Relaxed structures: CdHfAs2O8

In CdHfAs2O8, one As atom in 6 (site 1 of 2) was replaced by Si or Ge. All runs used one cell of 36 atoms, in which the atoms and the lattice relaxed.

CdHfAs2O8 (I-4m2), relaxed in PBEsol (Quantum ESPRESSO):
{"group": "I-4m2", "cell": {"a": 6.904, "c": 6.18}, "sites": [["As", "2b", 0, 0, 0.5], ["As", "2d", 0, 0.5, 0.75], ["Cd", "2c", 0, 0.5, 0.25], ["Hf", "2a", 0, 0, 0], ["O", "8i", 0, 0.1782, 0.3052], ["O", "8i", 0, 0.3052, 0.923]]}

Si substituting for As (site 1 of 2) in CdHfAs2O8 (I-4m2), 1 in 6, spin-polarized, relaxed in PBEsol (Quantum ESPRESSO):
{"group": "I-4m2", "cell": {"a": 6.871, "c": 18.501}, "sites": [["As", "2c", 0, 0.5, 0.25], ["As", "4e", 0, 0, 0.1678], ["As", "4f", 0, 0.5, 0.5828], ["Cd", "2a", 0, 0, 0], ["Cd", "4e", 0, 0, 0.3384], ["Hf", "2d", 0, 0.5, 0.75], ["Hf", "4f", 0, 0.5, 0.0832], ["O", "8i", 0, 0.1936, 0.4471], ["O", "8i", 0, 0.1945, 0.1096], ["O", "8i", 0, 0.1952, 0.7746], ["O", "8i", 0, 0.3207, 0.982], ["O", "8i", 0, 0.3208, 0.3151], ["O", "8i", 0, 0.3215, 0.6478], ["Si", "2b", 0, 0, 0.5]]}

Ge substituting for As (site 1 of 2) in CdHfAs2O8 (I-4m2), 1 in 6, spin-polarized, relaxed in PBEsol (Quantum ESPRESSO):
{"group": "I-4m2", "cell": {"a": 6.88, "c": 18.651}, "sites": [["As", "2c", 0, 0.5, 0.25], ["As", "4e", 0, 0, 0.1679], ["As", "4f", 0, 0.5, 0.5825], ["Cd", "2a", 0, 0, 0], ["Cd", "4e", 0, 0, 0.3373], ["Ge", "2b", 0, 0, 0.5], ["Hf", "2d", 0, 0.5, 0.75], ["Hf", "4f", 0, 0.5, 0.0845], ["O", "8i", 0, 0.1939, 0.11], ["O", "8i", 0, 0.1951, 0.7746], ["O", "8i", 0, 0.2013, 0.4416], ["O", "8i", 0, 0.3206, 0.3141], ["O", "8i", 0, 0.3207, 0.9817], ["O", "8i", 0, 0.3226, 0.6478]]}
